Trigonal TiAl2GaO6 from first principles

This crystal was built from VAl3O6 (R3; itself made from Al2O3 by substitution) by replacing V by Ti, then replacing 33.3% of the Al by Ga in an ordered pattern.

The geometry is from PBEsol (Quantum ESPRESSO, 50 Ry cutoff) under symmetry constraints. Single-point runs followed with r2SCAN (VASP). Values from the machine-learned potential MACE-MPA-0 follow a separate relaxation.

Computing times, on virtual CPUs of a shared server
Method | k-points | One run
PBEsol (Quantum ESPRESSO) | 8×8×8 | 4.4 min on 8 CPUs
r2SCAN (VASP) | 8×8×8 | not given
MACE-MPA-0 | n/a | under 1 s on 1 CPU
One run is the wall time to compute the 10-atom cell from scratch, at fixed geometry with those k-points, plus any analysis of its bands, orbitals and charges, which differs between methods.

The density of states is a broadened average over interpolated bands, and can be 20% or more from the value at the Fermi level itself. PBEsol often misses the gap of magnetic compounds like this one. The spins were started parallel, and another order may lie lower.

data_TiAl2GaO6
_symmetry_space_group_name_H-M 'R3'
_symmetry_Int_Tables_number 146
_cell_length_a 4.937
_cell_length_b 4.937
_cell_length_c 13.345
_cell_angle_alpha 90
_cell_angle_beta 90
_cell_angle_gamma 120
loop_
_atom_site_label
_atom_site_fract_x
_atom_site_fract_y
_atom_site_fract_z
O1 0.3465 0.3328 0.0833
O2 0.0059 0.294 0.2513
Ga1 0 0 0.6441
Al1 0 0 0.1472
Al2 0 0 0.3524
Ti1 0 0 0.8525

At 0 K, MACE-MPA-0 finds no imaginary vibration in a supercell of 80 atoms. Its PBEsol energy of mixing from TiAl3O6 and TiGa3O6 in the R3 structure is +8 meV/atom.

Property | PBEsol | MACE-MPA-0 | r2SCAN
Formation energy (eV/atom) | −2.690 | −2.777 | n/a
Spin moment per atom (μB) | 0.10 | n/a | 0.10
Volume per atom (Å³) | 9.39 | 9.54 | n/a
Bulk modulus (GPa) | n/a | 201 | n/a
Density of states within 0.4 eV of E_F (states/eV per atom) | 0.34 | n/a | 0.27

It has no band gap in PBEsol, and the states at the Fermi level are mainly Ti d.